Tetragonal Mn2Fe5Ga from first principles

This crystal was built from Mn2Fe5Al (I4/mmm) by replacing Al by Ga.

PBEsol: plane-wave DFT (our DFT code), gave the structure

Computing times, on virtual CPUs of a shared AMD EPYC server
Method | k-points | One run
PBEsol (our DFT code) | 9×9×9 | 76 s on 1 CPU
PBEsol+DMFT (w2dynamics) | 12×12×12 | not given
One run is the wall time to compute the 8-atom cell from scratch, at fixed geometry with those k-points, plus any analysis of its bands, orbitals and charges, which differs between methods. DMFT's k-points and times are for primitive cells, which can have fewer atoms, and one run covers its bands and all the iterations of its loop.

The formation energy's elemental references include antiferromagnetic fcc Mn. The density of states is a broadened average over interpolated bands, and can be 20% or more from the value at the Fermi level itself. Bulk Mn2Fe5Ga was computed with parallel spins. At its relaxed geometry under PBEsol, one antiparallel start ends within 15 meV per magnetic atom, so the true order is left open.

Tetragonal, I4/mmm (No. 139), with a = 3.844 Å, c = 11.812 Å
Ga 2b (0, 0, 1/2)
Mn 4e (0, 0, 0.2513)
Fe 2a (0, 0, 0), 8g (0, 1/2, 0.1311)

At 0 K, PBEsol finds no imaginary vibration at the zone centre.

Formation energy (eV/atom): PBEsol gives −0.012
Spin moment per atom (μB): PBEsol gives 1.27
Volume per atom (Å³): PBEsol gives 10.91
Bulk modulus (GPa): PBEsol gives 193
Density of states at E_F (states/eV per atom): PBEsol gives 1.25
Shear modulus (GPa): PBEsol gives 76
Debye temperature from elasticity (K): PBEsol gives 445
Highest phonon at Γ (cm⁻¹): PBEsol gives 302

It has no band gap in PBEsol, and the states at the Fermi level are mainly Fe d and Mn d. In Quantum ESPRESSO, PBEsol gives a spin moment per atom of 1.38 μB. GAM in the program VASP has no result, as it relaxes the parent to another structure. r2SCAN in our DFT code has no result, as it relaxes the crystal to another structure. Dynamical mean-field theory (PBEsol+DMFT in w2dynamics; U = 6.6 eV and J = 0.82 eV on Fe d; U = 6 eV and J = 0.76 eV on Mn d) describes the paramagnet at 600 K. Such results depend on U and J. The paramagnet is a metal whose carriers scatter off the localised d electrons of Fe, so no mass enhancement is given. It has unscreened d moments of up to 2.3 μB.